Relaxed structures: ZrTiO4

A uniaxial stress strained ZrTiO4 along [010]. Positive strain is tensile. Indices refer to the conventional cell of the ordered crystal (P21). The atoms and the rest of the lattice relaxed, so that the only stress is the imposed one.

ZrTiO4 (P21), -3% uniaxial strain along [010], relaxed in LDA (VASP):
{"group": "P2_1", "cell": {"a": 4.98, "b": 4.879, "c": 5.144, "beta": 99.71}, "sites": [["O", "2a", 0.0549, 0.1896, 0.5862], ["O", "2a", 0.0875, 0.348, 0.1073], ["O", "2a", 0.4409, 0.7328, 0.7159], ["O", "2a", 0.4488, 0.7487, 0.2413], ["Ti", "2a", 0.2774, 0.4445, 0.4636], ["Zr", "2a", 0.2792, 0.0364, 0.9569]]}

ZrTiO4 (P21), -1.5% uniaxial strain along [010], relaxed in LDA (VASP):
{"group": "P2_1", "cell": {"a": 4.943, "b": 4.955, "c": 5.104, "beta": 99.4}, "sites": [["O", "2a", 0.0573, 0.1789, 0.5783], ["O", "2a", 0.0924, 0.3575, 0.0985], ["O", "2a", 0.44, 0.7316, 0.718], ["O", "2a", 0.4493, 0.751, 0.2436], ["Ti", "2a", 0.2762, 0.4448, 0.4628], ["Zr", "2a", 0.2803, 0.0361, 0.9578]]}

ZrTiO4 (P21), +1.5% uniaxial strain along [010], relaxed in LDA (VASP):
{"group": "P2_1", "cell": {"a": 4.871, "b": 5.106, "c": 5.031, "beta": 98.89}, "sites": [["O", "2a", 0.0609, 0.1625, 0.5663], ["O", "2a", 0.0991, 0.3695, 0.0862], ["O", "2a", 0.4385, 0.73, 0.7208], ["O", "2a", 0.4505, 0.7555, 0.2467], ["Ti", "2a", 0.2735, 0.4461, 0.4623], ["Zr", "2a", 0.2823, 0.0364, 0.9598]]}

ZrTiO4 (P21), +3% uniaxial strain along [010], relaxed in LDA (VASP):
{"group": "P2_1", "cell": {"a": 4.837, "b": 5.181, "c": 5.001, "beta": 98.72}, "sites": [["O", "2a", 0.0618, 0.1568, 0.5624], ["O", "2a", 0.101, 0.3727, 0.0826], ["O", "2a", 0.4378, 0.7295, 0.7218], ["O", "2a", 0.4511, 0.7576, 0.2478], ["Ti", "2a", 0.272, 0.4466, 0.4623], ["Zr", "2a", 0.2835, 0.0368, 0.9606]]}

ZrTiO4 (P21), +3% uniaxial strain along [010], other dimensions held, relaxed in LDA (VASP):
{"group": "P2_1", "cell": {"a": 4.906, "b": 5.181, "c": 5.064, "beta": 99.12}, "sites": [["O", "2a", 0.0584, 0.1691, 0.5723], ["O", "2a", 0.0934, 0.3619, 0.0935], ["O", "2a", 0.4415, 0.7313, 0.7183], ["O", "2a", 0.453, 0.7571, 0.2424], ["Ti", "2a", 0.2719, 0.442, 0.4633], ["Zr", "2a", 0.2832, 0.0388, 0.9601]]}
